MgZn5S6 (Pmm2)

This crystal was modelled from MgZn5Te6 (Pmm2; itself made from ZnTe by substitution) by replacing Te by S.

How was it computed?
PBEsol: plane-wave DFT (VASP), gave the structure
HSE06@PBE: hybrid DFT (GPAW), at the PBEsol geometry

Computing times, on virtual CPUs of a shared server
Method | k-points | One run
PBEsol (VASP) | 6×2×5 | not given
HSE06@PBE (GPAW) | 4×1×3 | 2.6 min on 2 CPUs
One run is the wall time to compute the 12-atom cell from scratch, at fixed geometry with those k-points, plus any analysis of its bands, orbitals and charges, which differs between methods.

The formation energy's elemental references include the S8 molecule.

Where are the atoms?
The crystal is orthorhombic (Pmm2). Its primitive cell in POSCAR format:
MgZn5S6
1.0
3.8185 0 0
0 11.49 0
0 0 5.4033
Mg Zn S
1 5 6
Direct
0 0 0.4993
0.5 0.8281 0.9998
0 0.6632 0.5009
0.5 0.5 0.0014
0 0.3368 0.5009
0.5 0.1719 0.9998
0.5 0 0.2271
0 0.8257 0.7548
0.5 0.6645 0.2537
0 0.5 0.754
0.5 0.3355 0.2537
0 0.1743 0.7548

Mg has 4 S at 2.41 to 2.43 Å; Zn has 4 S at 2.32 to 2.33 Å.

What does the calculation predict?
Property | Method and value
Band gap (eV) | PBEsol gives 2.21, HSE06@PBE gives 3.51
Formation energy (eV/atom) | PBEsol gives −0.908
Volume per atom (Å³) | PBEsol gives 19.76
Mean static permittivity | PBEsol gives 8.6
Bulk modulus (GPa) | PBEsol gives 75
Harmonic-mean electron mass (m_e) | PBEsol gives 0.182
Harmonic-mean hole mass (m_e) | PBEsol gives 0.40
Mean electronic permittivity | PBEsol gives 5.70
Shear modulus (GPa) | PBEsol gives 30
Debye temperature from elasticity (K) | PBEsol gives 348

In PBEsol the gap is direct; the valence edge is mainly S p and Zn d; the conduction edge is mainly S s and Zn s.

What is known of its stability?
At 0 K, PBEsol finds no imaginary vibration at the zone centre.